Relaxed structures: NbMoRuCo

Biaxial strain was applied to NbMoRuCo in the (100) plane. Positive strain is tensile. Indices refer to the conventional cell of the ordered crystal (Pmmm). On the tetragonal axes of the simpler crystal in which Co and Nb aren't told apart, (100) is of the type {100}. The atoms and the rest of the lattice relaxed, so that the only stress is the imposed one.

NbMoRuCo (Pmmm), relaxed in PBEsol (GPAW):
{"group": "Pmmm", "cell": {"a": 3.696, "b": 3.857, "c": 3.918}, "sites": [["Co", "1f", 0.5, 0.5, 0], ["Mo", "1g", 0, 0.5, 0.5], ["Nb", "1a", 0, 0, 0], ["Ru", "1d", 0.5, 0, 0.5]]}

NbMoRuCo (Pmmm), relaxed in LDA (VASP):
{"group": "Pmmm", "cell": {"a": 3.679, "b": 3.811, "c": 3.934}, "sites": [["Co", "1f", 0.5, 0.5, 0], ["Mo", "1g", 0, 0.5, 0.5], ["Nb", "1a", 0, 0, 0], ["Ru", "1d", 0.5, 0, 0.5]]}

NbMoRuCo (Pmmm), -1% biaxial strain in the (100) plane, relaxed in PBEsol (GPAW):
{"group": "Pmmm", "cell": {"a": 3.743, "b": 3.818, "c": 3.879}, "sites": [["Co", "1f", 0.5, 0.5, 0], ["Mo", "1g", 0, 0.5, 0.5], ["Nb", "1a", 0, 0, 0], ["Ru", "1d", 0.5, 0, 0.5]]}

NbMoRuCo (Pmmm), -1% biaxial strain in the (100) plane, relaxed in LDA (VASP):
{"group": "Pmmm", "cell": {"a": 3.726, "b": 3.773, "c": 3.895}, "sites": [["Co", "1f", 0.5, 0.5, 0], ["Mo", "1g", 0, 0.5, 0.5], ["Nb", "1a", 0, 0, 0], ["Ru", "1d", 0.5, 0, 0.5]]}

NbMoRuCo (Pmmm), -0.5% biaxial strain in the (100) plane, relaxed in PBEsol (GPAW):
{"group": "Pmmm", "cell": {"a": 3.719, "b": 3.837, "c": 3.899}, "sites": [["Co", "1f", 0.5, 0.5, 0], ["Mo", "1g", 0, 0.5, 0.5], ["Nb", "1a", 0, 0, 0], ["Ru", "1d", 0.5, 0, 0.5]]}

NbMoRuCo (Pmmm), -0.5% biaxial strain in the (100) plane, relaxed in LDA (VASP):
{"group": "Pmmm", "cell": {"a": 3.702, "b": 3.792, "c": 3.915}, "sites": [["Co", "1f", 0.5, 0.5, 0], ["Mo", "1g", 0, 0.5, 0.5], ["Nb", "1a", 0, 0, 0], ["Ru", "1d", 0.5, 0, 0.5]]}

NbMoRuCo (Pmmm), +0.5% biaxial strain in the (100) plane, relaxed in PBEsol (GPAW):
{"group": "Pmmm", "cell": {"a": 3.673, "b": 3.876, "c": 3.938}, "sites": [["Co", "1f", 0.5, 0.5, 0], ["Mo", "1g", 0, 0.5, 0.5], ["Nb", "1a", 0, 0, 0], ["Ru", "1d", 0.5, 0, 0.5]]}

NbMoRuCo (Pmmm), +0.5% biaxial strain in the (100) plane, relaxed in LDA (VASP):
{"group": "Pmmm", "cell": {"a": 3.657, "b": 3.83, "c": 3.954}, "sites": [["Co", "1f", 0.5, 0.5, 0], ["Mo", "1g", 0, 0.5, 0.5], ["Nb", "1a", 0, 0, 0], ["Ru", "1d", 0.5, 0, 0.5]]}

NbMoRuCo (Pmmm), +1% biaxial strain in the (100) plane, relaxed in PBEsol (GPAW):
{"group": "Pmmm", "cell": {"a": 3.651, "b": 3.895, "c": 3.957}, "sites": [["Co", "1f", 0.5, 0.5, 0], ["Mo", "1g", 0, 0.5, 0.5], ["Nb", "1a", 0, 0, 0], ["Ru", "1d", 0.5, 0, 0.5]]}

NbMoRuCo (Pmmm), +1% biaxial strain in the (100) plane, relaxed in LDA (VASP):
{"group": "Pmmm", "cell": {"a": 3.635, "b": 3.849, "c": 3.974}, "sites": [["Co", "1f", 0.5, 0.5, 0], ["Mo", "1g", 0, 0.5, 0.5], ["Nb", "1a", 0, 0, 0], ["Ru", "1d", 0.5, 0, 0.5]]}

NbMoRuCo (Pmmm), +1% biaxial strain in the (100) plane, other dimensions held, relaxed in PBEsol (GPAW):
{"group": "Pmmm", "cell": {"a": 3.696, "b": 3.895, "c": 3.957}, "sites": [["Co", "1f", 0.5, 0.5, 0], ["Mo", "1g", 0, 0.5, 0.5], ["Nb", "1a", 0, 0, 0], ["Ru", "1d", 0.5, 0, 0.5]]}

NbMoRuCo (Pmmm), +1% biaxial strain in the (100) plane, other dimensions held, relaxed in LDA (VASP):
{"group": "Pmmm", "cell": {"a": 3.679, "b": 3.849, "c": 3.974}, "sites": [["Co", "1f", 0.5, 0.5, 0], ["Mo", "1g", 0, 0.5, 0.5], ["Nb", "1a", 0, 0, 0], ["Ru", "1d", 0.5, 0, 0.5]]}
